Relaxed structures: AgPdAl2

One point defect at a time was put into AgPdAl2: Ag vacancy; Al vacancy. The perfect cell has 32 atoms. Its lattice was held, and the atoms relaxed.

AgPdAl2 (Fm-3m), relaxed in r2SCAN (VASP):
{"group": "Fm-3m", "cell": {"a": 6.214}, "sites": [["Ag", "4a", 0, 0, 0], ["Al", "8c", 0.25, 0.25, 0.25], ["Pd", "4b", 0, 0, 0.5]]}

A neutral Ag vacancy in AgPdAl2 (Fm-3m), 32-atom cell, relaxed in r2SCAN (VASP):
{"group": "Fm-3m", "cell": {"a": 12.428}, "sites": [["Ag", "4b", 0, 0, 0.5], ["Ag", "24d", 0, 0.25, 0.25], ["Al", "32f", 0.1183, 0.1183, 0.1183], ["Al", "32f", 0.1257, 0.1257, 0.3743], ["Pd", "8c", 0.25, 0.25, 0.25], ["Pd", "24e", 0, 0, 0.2478]]}

A neutral Ag vacancy in AgPdAl2 (Fm-3m), 32-atom cell, relaxed in PBE (Quantum ESPRESSO):
{"group": "Fm-3m", "cell": {"a": 12.542}, "sites": [["Ag", "4b", 0, 0, 0.5], ["Ag", "24d", 0, 0.25, 0.25], ["Al", "32f", 0.1178, 0.1178, 0.1178], ["Al", "32f", 0.1259, 0.1259, 0.3741], ["Pd", "8c", 0.25, 0.25, 0.25], ["Pd", "24e", 0, 0, 0.2477]]}

A neutral Al vacancy in AgPdAl2 (Fm-3m), 32-atom cell, relaxed in r2SCAN (VASP):
{"group": "F-43m", "cell": {"a": 12.428}, "sites": [["Ag", "16e", 0.1181, 0.1181, 0.1181], ["Ag", "16e", 0.1245, 0.1245, 0.6245], ["Al", "4b", 0, 0, 0.5], ["Al", "4c", 0.25, 0.25, 0.25], ["Al", "4d", 0.25, 0.25, 0.75], ["Al", "24f", 0, 0, 0.2487], ["Al", "24g", 0.0023, 0.25, 0.25], ["Pd", "16e", 0.1258, 0.1258, 0.3742], ["Pd", "16e", 0.1288, 0.1288, 0.8712]]}

A neutral Al vacancy in AgPdAl2 (Fm-3m), 32-atom cell, relaxed in PBE (Quantum ESPRESSO):
{"group": "F-43m", "cell": {"a": 12.542}, "sites": [["Ag", "16e", 0.1178, 0.3822, 0.3822], ["Ag", "16e", 0.1243, 0.1243, 0.6243], ["Al", "4b", 0, 0, 0.5], ["Al", "4c", 0.25, 0.25, 0.25], ["Al", "4d", 0.25, 0.25, 0.75], ["Al", "24f", 0, 0, 0.2481], ["Al", "24g", 0.0025, 0.25, 0.25], ["Pd", "16e", 0.1258, 0.1258, 0.3742], ["Pd", "16e", 0.1291, 0.1291, 0.8709]]}
